Relaxed structures: CuHgSeBr

In CuHgSeBr, one Hg atom in 8 (site 2 of 2) was replaced by Al, In or Sb. All runs used one cell of 32 atoms, in which the atoms and the lattice relaxed.

CuHgSeBr (Pmma), relaxed in r2SCAN:
{"group": "Pmma", "cell": {"a": 10.025, "b": 4.283, "c": 9.748}, "sites": [["Br", "2e", 0.25, 0, 0.0567], ["Br", "2e", 0.25, 0, 0.4832], ["Cu", "4i", 0.1065, 0, 0.2808], ["Hg", "2b", 0, 0.5, 0], ["Hg", "2f", 0.25, 0.5, 0.7148], ["Se", "4j", 0.001, 0.5, 0.2578]]}

CuHgSeBr (Pmma), relaxed in PBEsol:
{"group": "Pmma", "cell": {"a": 9.76, "b": 4.243, "c": 9.781}, "sites": [["Br", "2e", 0.25, 0, 0.5131], ["Br", "2e", 0.25, 0, 0.945], ["Cu", "4i", 0.1145, 0, 0.7206], ["Hg", "2b", 0, 0.5, 0], ["Hg", "2f", 0.25, 0.5, 0.2914], ["Se", "4j", 0.0061, 0.5, 0.7436]]}

CuHgSeBr (Pmma), relaxed in r2SCAN+D3(BJ):
{"group": "Pmma", "cell": {"a": 9.893, "b": 4.267, "c": 9.639}, "sites": [["Br", "2e", 0.25, 0, 0.0498], ["Br", "2e", 0.25, 0, 0.4873], ["Cu", "4i", 0.1102, 0, 0.2795], ["Hg", "2b", 0, 0.5, 0], ["Hg", "2f", 0.25, 0.5, 0.7147], ["Se", "4j", 0.0036, 0.5, 0.2599]]}

Al substituting for Hg (site 2 of 2) in CuHgSeBr (Pmma), 1 in 8, relaxed in r2SCAN:
32
Lattice="0 -8.3392 0 10.353 0 0.2324 0.221 4.1696 9.7157" pbc="T T T"
Hg 0.291 -2.085 0.046
Hg 10.123 -6.255 0.381
Br 2.634 -4.243 0.805
Br 2.634 0.073 0.805
Cu 4.69 -3.862 2.046
Cu 4.69 -0.308 2.046
Se 5.294 -6.255 2.582
Cu 1.019 -4.207 2.72
Cu 1.019 0.037 2.72
Se 10.351 -2.085 2.777
Se 10.23 -6.255 2.88
Hg 7.827 -2.085 3.063
Hg 7.721 -6.255 3.172
Se 5.361 -2.085 3.41
Br 2.487 -4.299 4.791
Br 2.487 0.129 4.791
Br 8.019 -4.224 5.478
Br 8.019 0.054 5.478
Al 2.61 2.085 6.118
Cu 5.88 -4.232 6.546
Cu 5.88 0.062 6.546
Se 4.804 2.085 7.006
Se 5.265 -2.085 7.277
Se 0.456 2.085 7.259
Cu 9.507 -4.225 7.431
Se 0.229 -2.085 7.369
Hg 2.752 -2.085 7.44
Cu 9.507 0.055 7.431
Br 8.047 -4.24 9.478
Br 8.047 0.07 9.478
Hg 5.805 -2.085 9.763
Hg 5.492 2.085 9.797

Al substituting for Hg (site 2 of 2) in CuHgSeBr (Pmma), 1 in 8, relaxed in PBEsol:
32
Lattice="0 -8.2902 0 10.1129 0 0.0838 0.0774 4.1451 9.6737" pbc="T T T"
Hg 5.266 -6.218 0.139
Hg 9.81 -6.218 0.178
Br 2.445 -4.247 0.731
Br 2.445 0.102 0.731
Cu 4.539 -3.953 1.918
Cu 4.539 -0.192 1.918
Se 10.092 -2.073 2.56
Se 5.045 -6.218 2.677
Se 9.947 -6.218 2.669
Cu 0.977 -4.187 2.755
Cu 0.977 0.041 2.755
Hg 7.591 -2.073 2.892
Hg 7.487 -6.218 3.212
Se 5.126 -2.073 3.182
Br 2.44 -4.245 4.741
Br 2.44 0.1 4.741
Br 7.711 -4.135 5.239
Br 7.711 -0.011 5.239
Al 2.562 2.072 6.064
Cu 5.981 -4.213 6.928
Cu 5.981 0.067 6.928
Se 4.76 2.072 6.968
Cu 9.229 -4.218 7.124
Cu 9.229 0.072 7.124
Se 0.367 2.072 7.147
Se 0.075 -2.073 7.283
Hg 2.586 -2.073 7.321
Se 5.092 -2.073 7.299
Br 7.594 -4.272 9.033
Br 7.594 0.127 9.033
Hg 0.392 2.072 9.652
Hg 5.015 2.072 9.7

Al substituting for Hg (site 2 of 2) in CuHgSeBr (Pmma), 1 in 8, relaxed in r2SCAN+D3(BJ):
32
Lattice="0 -8.2779 0 10.3323 0 0.2521 0.2442 4.1389 9.4867" pbc="T T T"
Hg 0.297 -2.07 0.043
Hg 10.106 -6.209 0.387
Br 2.632 -4.214 0.724
Br 2.632 0.075 0.724
Cu 4.678 -3.872 2.01
Cu 4.678 -0.267 2.01
Se 5.259 -6.209 2.649
Cu 1.024 -4.176 2.641
Cu 1.024 0.037 2.641
Se 10.323 -2.07 2.777
Se 10.208 -6.209 2.875
Hg 7.796 -2.07 2.985
Hg 7.702 -6.209 3.152
Se 5.336 -2.07 3.354
Br 2.531 -4.238 4.657
Br 2.531 0.099 4.657
Br 8.039 -4.171 5.366
Br 8.039 0.031 5.366
Al 2.635 2.069 5.952
Cu 5.884 -4.191 6.368
Cu 5.884 0.051 6.368
Se 4.83 2.069 6.817
Se 0.474 2.069 7.041
Se 0.259 -2.07 7.135
Se 5.274 -2.07 7.118
Cu 9.51 -4.197 7.324
Hg 2.771 -2.07 7.276
Cu 9.51 0.058 7.324
Br 8.037 -4.217 9.339
Br 8.037 0.077 9.339
Hg 5.787 -2.07 9.6
Hg 5.489 2.069 9.568

In substituting for Hg (site 2 of 2) in CuHgSeBr (Pmma), 1 in 8, relaxed in r2SCAN:
{"group": "Amm2", "cell": {"a": 9.974, "b": 8.611, "c": 19.591}, "sites": [["Br", "4d", 0, 0.2477, 0.2248], ["Br", "4d", 0, 0.2492, 0.509], ["Br", "4e", 0.5, 0.2393, 0.4927], ["Br", "4e", 0.5, 0.2402, 0.2708], ["Cu", "8f", 0.141, 0.2496, 0.6147], ["Cu", "8f", 0.3663, 0.2476, 0.387], ["Hg", "2a", 0, 0, 0.3836], ["Hg", "2b", 0.5, 0, 0.1013], ["Hg", "2b", 0.5, 0, 0.607], ["Hg", "4c", 0.2523, 0, 0.7519], ["Hg", "4c", 0.2568, 0, 0.2471], ["In", "2a", 0, 0, 0.9142], ["Se", "4c", 0.2456, 0, 0.6235], ["Se", "4c", 0.2474, 0, 0.1188], ["Se", "4c", 0.2535, 0, 0.3758], ["Se", "4c", 0.2703, 0, 0.8791]]}

In substituting for Hg (site 2 of 2) in CuHgSeBr (Pmma), 1 in 8, relaxed in PBEsol:
{"group": "Amm2", "cell": {"a": 9.748, "b": 8.517, "c": 19.683}, "sites": [["Br", "4d", 0, 0.2418, 0.0074], ["Br", "4d", 0, 0.2438, 0.227], ["Br", "4e", 0.5, 0.2447, 0.9914], ["Br", "4e", 0.5, 0.2466, 0.2745], ["Cu", "8f", 0.1326, 0.2486, 0.1128], ["Cu", "8f", 0.3651, 0.25, 0.3848], ["Hg", "2a", 0, 0, 0.4031], ["Hg", "2a", 0, 0, 0.8969], ["Hg", "2b", 0.5, 0, 0.1145], ["Hg", "4c", 0.2402, 0, 0.2532], ["Hg", "4c", 0.2498, 0, 0.7489], ["In", "2b", 0.5, 0, 0.5814], ["Se", "4c", 0.2322, 0, 0.6223], ["Se", "4c", 0.2423, 0, 0.1251], ["Se", "4c", 0.2564, 0, 0.3806], ["Se", "4c", 0.2586, 0, 0.8764]]}

In substituting for Hg (site 2 of 2) in CuHgSeBr (Pmma), 1 in 8, relaxed in r2SCAN+D3(BJ):
{"group": "Amm2", "cell": {"a": 9.897, "b": 8.583, "c": 19.193}, "sites": [["Br", "4d", 0, 0.2366, 0.0051], ["Br", "4d", 0, 0.2407, 0.2326], ["Br", "4e", 0.5, 0.2487, 0.2715], ["Br", "4e", 0.5, 0.2498, 0.9939], ["Cu", "8f", 0.1324, 0.2463, 0.1133], ["Cu", "8f", 0.361, 0.2495, 0.8855], ["Hg", "2a", 0, 0, 0.3996], ["Hg", "2a", 0, 0, 0.8905], ["Hg", "2b", 0.5, 0, 0.1157], ["Hg", "4c", 0.2443, 0, 0.2537], ["Hg", "4c", 0.2482, 0, 0.7464], ["In", "2b", 0.5, 0, 0.5905], ["Se", "4c", 0.2256, 0, 0.6171], ["Se", "4c", 0.2451, 0, 0.1229], ["Se", "4c", 0.2548, 0, 0.3841], ["Se", "4c", 0.2564, 0, 0.8769]]}

Sb substituting for Hg (site 2 of 2) in CuHgSeBr (Pmma), 1 in 8, spin-polarized, relaxed in r2SCAN:
{"group": "Amm2", "cell": {"a": 9.815, "b": 8.684, "c": 19.646}, "sites": [["Br", "4d", 0, 0.2319, 0.7189], ["Br", "4d", 0, 0.2345, 0.0148], ["Br", "4e", 0.5, 0.1888, 0.992], ["Br", "4e", 0.5, 0.2369, 0.2809], ["Cu", "8f", 0.1615, 0.2415, 0.6113], ["Cu", "8f", 0.3567, 0.2493, 0.8892], ["Hg", "2a", 0, 0, 0.4233], ["Hg", "2a", 0, 0, 0.8795], ["Hg", "2b", 0.5, 0, 0.1375], ["Hg", "4c", 0.2221, 0, 0.262], ["Hg", "4c", 0.2738, 0, 0.7414], ["Sb", "2b", 0.5, 0, 0.5225], ["Se", "4c", 0.2444, 0, 0.1332], ["Se", "4c", 0.2532, 0, 0.3904], ["Se", "4c", 0.2536, 0, 0.8716], ["Se", "4c", 0.2805, 0, 0.6122]]}

Sb substituting for Hg (site 2 of 2) in CuHgSeBr (Pmma), 1 in 8, spin-polarized, relaxed in PBEsol (doubtful):
{"group": "Amm2", "cell": {"a": 9.535, "b": 8.596, "c": 19.548}, "sites": [["Br", "4d", 0, 0.1848, 0.5055], ["Br", "4d", 0, 0.235, 0.221], ["Br", "4e", 0.5, 0.2244, 0.4888], ["Br", "4e", 0.5, 0.2248, 0.7797], ["Cu", "8f", 0.1373, 0.2486, 0.6101], ["Cu", "8f", 0.3513, 0.2426, 0.8878], ["Hg", "2a", 0, 0, 0.3608], ["Hg", "2b", 0.5, 0, 0.0688], ["Hg", "2b", 0.5, 0, 0.6225], ["Hg", "4c", 0.2195, 0, 0.7626], ["Hg", "4c", 0.2813, 0, 0.235], ["Sb", "2a", 0, 0, 0.9813], ["Se", "4c", 0.228, 0, 0.8924], ["Se", "4c", 0.24, 0, 0.6317], ["Se", "4c", 0.2418, 0, 0.1061], ["Se", "4c", 0.2629, 0, 0.3649]]}

Sb substituting for Hg (site 2 of 2) in CuHgSeBr (Pmma), 1 in 8, spin-polarized, relaxed in r2SCAN+D3(BJ):
{"group": "Amm2", "cell": {"a": 9.68, "b": 8.652, "c": 19.403}, "sites": [["Br", "4d", 0, 0.2294, 0.7211], ["Br", "4d", 0, 0.2295, 0.0123], ["Br", "4e", 0.5, 0.1871, 0.9949], ["Br", "4e", 0.5, 0.2354, 0.2789], ["Cu", "8f", 0.1591, 0.2417, 0.6107], ["Cu", "8f", 0.3588, 0.249, 0.8899], ["Hg", "2a", 0, 0, 0.4248], ["Hg", "2a", 0, 0, 0.8783], ["Hg", "2b", 0.5, 0, 0.1396], ["Hg", "4c", 0.2176, 0, 0.2631], ["Hg", "4c", 0.2768, 0, 0.7403], ["Sb", "2b", 0.5, 0, 0.5193], ["Se", "4c", 0.2416, 0, 0.1328], ["Se", "4c", 0.2557, 0, 0.3927], ["Se", "4c", 0.2564, 0, 0.8718], ["Se", "4c", 0.2788, 0, 0.6099]]}
